V3In (Cmcm)

This crystal was built from V3Sn (P63/mmc) by replacing Sn by Al, then relaxing it anew from a structure of space group Cmcm, then replacing Al by In.

Method
Structure relaxed by r2SCAN in a DFT program. Relaxed separately: the hybrid HISS+SOC, PBEsol and the machine-learned potential PET-OMAD-S.

Computing times, on virtual CPUs of a shared Intel Xeon server
Method | k-points | One run
r2SCAN | 7×7×8 | 85 s on 1 CPU
PBEsol | 7×7×8 | 70 s on 1 CPU
HISS+SOC | 6×6×7 | 8 min on 16 CPUs
PET-OMAD-S | n/a | under 1 s on 1 CPU
PBEsol+DMFT (w2dynamics) | 8×6×6 | not given
One run is the wall time to compute the 8-atom cell from scratch, at fixed geometry with those k-points, plus any analysis of its bands, orbitals and charges, which differs between methods. DMFT's k-points and times are for primitive cells, which can have fewer atoms, and one run covers its bands and all the iterations of its loop.

HISS+SOC tends to make a metal's bands too wide and its moments too large, so a GGA is often nearer to measurement. HISS is a doubly range-separated hybrid on PBE, with exact exchange only at middle range. The density of states is a broadened average over interpolated bands, and can be 20% or more from the value at the Fermi level itself.

Structure
The crystal is orthorhombic, Cmcm (No. 63), with a = 6.208 Å, b = 9.073 Å, c = 4.329 Å. Its sites are V 4c (0, 0.127, 3/4), 8g (0.218, 0.107, 1/4); In 4c (0, 0.365, 1/4).

Properties
Property | r2SCAN | HISS+SOC | PBEsol | PET-OMAD-S
Formation energy (eV/atom) | 0.033 | n/a | 0.070 | 0.073
Volume per atom (Å³) | 15.24 | 14.99 | 14.91 | 14.98
Bulk modulus (GPa) | 142 | n/a | 145 | n/a
Density of states at E_F (states/eV per atom) | 0.74 | 0.28 | 0.83 | n/a
Shear modulus (GPa) | 66 | n/a | 62 | n/a
Debye temperature from elasticity (K) | 403 | n/a | 389 | n/a
Highest phonon at Γ (cm⁻¹) | n/a | n/a | 301 | 293

It has no band gap in r2SCAN, and the states at the Fermi level are mainly V d. It has none in HISS+SOC either. Dynamical mean-field theory (PBEsol+DMFT in w2dynamics; U = 4.9 eV and J = 0.64 eV on V d) describes the paramagnet at 600 K. Such results depend on U and J. The paramagnet is a Fermi liquid. It has a mass enhancement of 1.4 and no large unscreened d moment.

Stability
At 0 K, PBEsol finds no imaginary vibration at the zone centre, though PET-OMAD-S finds it unstable, with imaginary vibration at the zone centre (down to 106i cm⁻¹). In r2SCAN it is unstable against its elements.